Relaxed structures: Hf3ZrO8

In Hf3ZrO8, one O atom in 16 (site 2 of 6) was replaced by N or F. All runs used one cell of 24 atoms, in which the atoms and the lattice relaxed.

N substituting for O (site 2 of 6) in Hf3ZrO8 (Amm2), 1 in 16, spin-polarized, relaxed in PBEsol (VASP):
24
Lattice="0 7.2144 0 -7.1263 0 0 3.5631 3.6072 5.1049" pbc="T T T"
Zr -5.372 3.607 0.043
Zr -1.754 3.607 0.043
O -5.389 1.766 1.026
O -1.737 1.766 1.026
O -5.389 5.448 1.026
O -1.737 5.448 1.026
O 0 3.607 1.527
O -3.563 7.214 1.464
N -3.563 3.607 1.585
O 0 7.214 1.56
Hf -3.563 5.455 2.533
Hf -3.563 8.974 2.533
Hf 0 1.805 2.551
Hf 0 5.409 2.551
O -1.781 5.41 3.582
O 1.781 5.41 3.582
O -1.781 9.019 3.582
O 1.781 9.019 3.582
O -3.563 3.607 4.042
O 0 3.607 4.046
O -3.563 7.214 4.04
O 0 7.214 4.149
Hf -1.777 3.607 5.08
Hf 1.777 3.607 5.08

F substituting for O (site 2 of 6) in Hf3ZrO8 (Amm2), 1 in 16, spin-polarized, relaxed in PBEsol (VASP):
24
Lattice="0 7.152 0 -7.1268 0 0 3.5634 3.576 5.1389" pbc="T T T"
O -5.269 1.788 1.084
O -1.858 1.788 1.084
O -5.269 5.364 1.084
O -1.858 5.364 1.084
O 0 3.576 1.504
O -3.563 7.152 1.462
O 0 7.152 1.534
F -3.563 3.576 1.578
Hf 0 5.363 2.594
Hf -3.563 5.455 2.586
Hf -3.563 8.849 2.586
Hf 0 8.941 2.594
O -1.783 5.33 3.628
O 1.783 5.33 3.628
O -1.783 8.974 3.628
O 1.783 8.974 3.628
O -3.563 7.152 3.888
O -3.563 3.576 4.083
O 0 3.576 4.071
O 0 7.152 4.141
Hf -1.783 3.576 5.136
Hf 1.783 3.576 5.136
Zr -1.865 7.152 5.102
Zr 1.865 7.152 5.102
